Magnetic moments of Ca2Fe7P4 (Pmn21)

The starting structure is that of Ca2Ni7P4 (Pmn21), with Ni replaced by Fe.

Method
VASP relaxed the atoms and the lattice in PBE, with PBE PAW potentials (P, Ca_pv, Fe_pv), a 520 eV cutoff, Gaussian smearing of 0.1 eV and 7×3×3 k-points along the computed cell's own vectors. The spins are collinear and spin–orbit coupling is left out, so no moment has an orbital part. An atom's moment is the part within a sphere round it, so the atoms' moments needn't add up to the cell's. In a test, such moments on V to Ni lay typically 0.2 to 0.4 μB from measured ordered moments. In a test, a search of spin orders like the one below ended with antiparallel spins for three in four known antiferromagnets, and with parallel ones for seven in eight ferromagnets.

Computing times, on virtual CPUs of a shared Intel Xeon server
Method | k-points | Work | Runs | Total CPU time
PBE (VASP) | 7×3×3 | 1 cell of 26 atoms, relaxed | 6 | 23 h
A total includes any relaxation, mostly from another method's geometry, and further runs for band edges, spin states, other properties or references, whose cells and meshes can differ.

The PBE formation energy is against the pure elements, each relaxed by the same method, and has no fitted corrections. In a test on known compounds, such values lay typically 0.05 eV per atom from measured enthalpies, and over 0.18 in one case of ten. It doesn't show whether the crystal is stable against other compounds.

Structure
The crystal is orthorhombic (Pmn21). Its 26-atom cell in POSCAR format:
Ca2Fe7P4
1.0
3.721 0 0
0 9.3726 0
0 0 10.3941
P Ca Fe
8 4 14
Direct
0 0.1745 0.8891
0.5 0.8255 0.3891
0 0.8549 0.0875
0.5 0.1451 0.5875
0 0.8385 0.6887
0.5 0.1615 0.1887
0 0.5027 0.4597
0.5 0.4973 0.9597
0 0.07 0.3875
0.5 0.93 0.8875
0 0.4153 0.186
0.5 0.5847 0.686
0 0.0757 0.694
0.5 0.9243 0.194
0 0.741 0.4937
0.5 0.259 0.9937
0 0.09 0.0873
0.5 0.91 0.5873
0 0.7363 0.2689
0.5 0.2637 0.7689
0 0.3211 0.6112
0.5 0.6789 0.1112
0 0.6546 0.9596
0.5 0.3454 0.4596
0 0.41 0.8709
0.5 0.59 0.3709

Spin moments in μB, in the same order of atoms:
PBE: −0.02 −0.02 −0.03 −0.03 0.00 0.00 −0.03 −0.03 −0.04 −0.04 −0.07 −0.07 0.17 0.17 0.92 0.92 −0.22 −0.22 1.74 1.74 2.22 2.22 2.14 2.14 1.13 1.13

Results
Property | Method and value
Net spin moment of the 26-atom cell | PBE gives 15.56 μB
Formation energy | PBE gives −0.576 eV/atom
Volume | PBE gives 13.94 Å³ per atom

In PBE the state given has antiparallel spins that don't cancel, and no gap or one of under 0.1 eV. Its spins started with sizes of 3 μB on Fe. The crystal was first relaxed from a start with parallel spins, and two other patterns of signs were then tried at that geometry. The first state is the one given. The nearest other had antiparallel spins that cancel, and lay 4 meV per atom of Fe above it. So small a difference leaves the true order open. The relaxation kept the symmetry of the atoms and their starting spins. Any distortions of under 0.02 Å were then averaged out.